Relaxed structures: VNi2Si3

In VNi2Si3, one V atom in 4 was replaced by Ti, Nb or Mo. All runs used one cell of 24 atoms, in which the atoms and the lattice relaxed.

VNi2Si3 (P-4m2), relaxed in HSE06:
{"group": "P-4m2", "cell": {"a": 3.761, "c": 5.554}, "sites": [["Ni", "2g", 0, 0.5, 0.2572], ["Si", "1b", 0.5, 0.5, 0], ["Si", "1c", 0.5, 0.5, 0.5], ["Si", "1d", 0, 0, 0.5], ["V", "1a", 0, 0, 0]]}

Ti substituting for V in VNi2Si3 (P-4m2), 1 in 4, relaxed in r2SCAN:
{"group": "I-4m2", "cell": {"a": 7.61, "c": 11.048}, "sites": [["Ni", "8i", 0, 0.2509, 0.6279], ["Ni", "8i", 0, 0.2522, 0.1281], ["Si", "2c", 0, 0.5, 0.25], ["Si", "2d", 0, 0.5, 0.75], ["Si", "4e", 0, 0, 0.2513], ["Si", "8g", 0.2473, 0.2473, 0.5], ["Si", "8h", 0.2497, 0.2503, 0.25], ["Ti", "2a", 0, 0, 0], ["V", "2b", 0, 0, 0.5], ["V", "4f", 0, 0.5, 0.0007]]}

Ti substituting for V in VNi2Si3 (P-4m2), 1 in 4, relaxed in PBEsol:
{"group": "I-4m2", "cell": {"a": 7.61, "c": 10.988}, "sites": [["Ni", "8i", 0, 0.2508, 0.6271], ["Ni", "8i", 0, 0.252, 0.1276], ["Si", "2c", 0, 0.5, 0.25], ["Si", "2d", 0, 0.5, 0.75], ["Si", "4e", 0, 0, 0.2516], ["Si", "8g", 0.2475, 0.2475, 0.5], ["Si", "8h", 0.2497, 0.2503, 0.25], ["Ti", "2a", 0, 0, 0], ["V", "2b", 0, 0, 0.5], ["V", "4f", 0, 0.5, 0.0007]]}

Ti substituting for V in VNi2Si3 (P-4m2), 1 in 4, relaxed in HSE06:
{"group": "I-4m2", "cell": {"a": 7.573, "c": 11.061}, "sites": [["Ni", "8i", 0, 0.2517, 0.6285], ["Ni", "8i", 0, 0.2524, 0.1282], ["Si", "2c", 0, 0.5, 0.25], ["Si", "2d", 0, 0.5, 0.75], ["Si", "4e", 0, 0, 0.2514], ["Si", "8g", 0.2466, 0.2466, 0.5], ["Si", "8h", 0.2495, 0.2505, 0.25], ["Ti", "2a", 0, 0, 0], ["V", "2b", 0, 0, 0.5], ["V", "4f", 0, 0.5, 0.0008]]}

Nb substituting for V in VNi2Si3 (P-4m2), 1 in 4, relaxed in r2SCAN:
{"group": "I-4m2", "cell": {"a": 7.611, "c": 11.15}, "sites": [["Nb", "2a", 0, 0, 0], ["Ni", "8i", 0, 0.2509, 0.6289], ["Ni", "8i", 0, 0.2536, 0.13], ["Si", "2c", 0, 0.5, 0.25], ["Si", "2d", 0, 0.5, 0.75], ["Si", "4e", 0, 0, 0.2526], ["Si", "8g", 0.2456, 0.2456, 0.5], ["Si", "8h", 0.25, 0.25, 0.75], ["V", "2b", 0, 0, 0.5], ["V", "4f", 0, 0.5, 0.0002]]}

Nb substituting for V in VNi2Si3 (P-4m2), 1 in 4, relaxed in PBEsol:
{"group": "I-4m2", "cell": {"a": 7.615, "c": 11.074}, "sites": [["Nb", "2a", 0, 0, 0], ["Ni", "8i", 0, 0.2508, 0.6278], ["Ni", "8i", 0, 0.2537, 0.1292], ["Si", "2c", 0, 0.5, 0.25], ["Si", "2d", 0, 0.5, 0.75], ["Si", "4e", 0, 0, 0.2528], ["Si", "8g", 0.2459, 0.2459, 0.5], ["Si", "8h", 0.2499, 0.2501, 0.75], ["V", "2b", 0, 0, 0.5], ["V", "4f", 0, 0.5, 0.0003]]}

Nb substituting for V in VNi2Si3 (P-4m2), 1 in 4, relaxed in HSE06:
{"group": "I-4m2", "cell": {"a": 7.565, "c": 11.187}, "sites": [["Nb", "2a", 0, 0, 0], ["Ni", "8i", 0, 0.2515, 0.6297], ["Ni", "8i", 0, 0.2543, 0.1302], ["Si", "2c", 0, 0.5, 0.25], ["Si", "2d", 0, 0.5, 0.75], ["Si", "4e", 0, 0, 0.2521], ["Si", "8g", 0.2451, 0.2451, 0.5], ["Si", "8h", 0.2499, 0.2501, 0.25], ["V", "2b", 0, 0, 0.5], ["V", "4f", 0, 0.5, 0]]}

Mo substituting for V in VNi2Si3 (P-4m2), 1 in 4, relaxed in r2SCAN:
{"group": "I-4m2", "cell": {"a": 7.576, "c": 11.155}, "sites": [["Mo", "2a", 0, 0, 0], ["Ni", "8i", 0, 0.2494, 0.6288], ["Ni", "8i", 0, 0.2536, 0.1307], ["Si", "2c", 0, 0.5, 0.25], ["Si", "2d", 0, 0.5, 0.75], ["Si", "4e", 0, 0, 0.2504], ["Si", "8g", 0.2493, 0.2493, 0.5], ["Si", "8h", 0.2498, 0.2502, 0.75], ["V", "2b", 0, 0, 0.5], ["V", "4f", 0, 0.5, 0.5005]]}

Mo substituting for V in VNi2Si3 (P-4m2), 1 in 4, relaxed in PBEsol:
{"group": "I-4m2", "cell": {"a": 7.577, "c": 11.083}, "sites": [["Mo", "2a", 0, 0, 0], ["Ni", "8i", 0, 0.2495, 0.628], ["Ni", "8i", 0, 0.2538, 0.13], ["Si", "2c", 0, 0.5, 0.25], ["Si", "2d", 0, 0.5, 0.75], ["Si", "4e", 0, 0, 0.2504], ["Si", "8g", 0.2494, 0.2494, 0.5], ["Si", "8h", 0.2498, 0.2502, 0.75], ["V", "2b", 0, 0, 0.5], ["V", "4f", 0, 0.5, 0.5008]]}

Mo substituting for V in VNi2Si3 (P-4m2), 1 in 4, relaxed in HSE06:
{"group": "I-4m2", "cell": {"a": 7.525, "c": 11.206}, "sites": [["Mo", "2a", 0, 0, 0], ["Ni", "8i", 0, 0.2489, 0.6295], ["Ni", "8i", 0, 0.2551, 0.1313], ["Si", "2c", 0, 0.5, 0.25], ["Si", "2d", 0, 0.5, 0.75], ["Si", "4e", 0, 0, 0.2491], ["Si", "8g", 0.2497, 0.2497, 0.5], ["Si", "8h", 0.2498, 0.2502, 0.75], ["V", "2b", 0, 0, 0.5], ["V", "4f", 0, 0.5, 0.5006]]}
